Computed properties of ScZrCo4 (F-43m)

The starting structure is that of ScIr2 (Fd-3m), with Ir replaced by Co and half of the Sc replaced by Zr in one ordered arrangement.

Structure relaxed by PBEsol in the program VASP. Relaxed separately: the machine-learned potential SevenNet-0.

Computing times, on virtual CPUs of a shared server
Method | k-points | One run
PBEsol (VASP) | 9×9×9 | 65 s on 1 CPU
r2SCAN (VASP) | 9×9×9 | 6.8 min on 1 CPU
SevenNet-0 | n/a | under 1 s on 1 CPU
One run is the wall time to compute the 6-atom cell from scratch, at fixed geometry with those k-points, plus any analysis of its bands, orbitals and charges, which differs between methods.

The density of states is a broadened average over interpolated bands, and can be 20% or more from the value at the Fermi level itself. The properties listed below are for a state with no moment on Co.

Property | Method and value
Formation energy (eV/atom) | PBEsol gives −0.378, SevenNet-0 gives −0.345
Volume per atom (Å³) | PBEsol gives 12.90, SevenNet-0 gives 13.58
Bulk modulus (GPa) | SevenNet-0 gives 147
Density of states at E_F (states/eV per atom) | PBEsol gives 1.05

It has no band gap in PBEsol, and the states at the Fermi level are mainly Co d.

At 0 K, SevenNet-0 finds no imaginary vibration in a supercell of 48 atoms.

data_ScZrCo4
_symmetry_space_group_name_H-M 'F-43m'
_symmetry_Int_Tables_number 216
_cell_length_a 6.766
_cell_length_b 6.766
_cell_length_c 6.766
_cell_angle_alpha 90
_cell_angle_beta 90
_cell_angle_gamma 90
loop_
_atom_site_label
_atom_site_fract_x
_atom_site_fract_y
_atom_site_fract_z
Sc1 0.25 0.25 0.75
Co1 0.1246 0.1246 0.3754
Zr1 0 0 0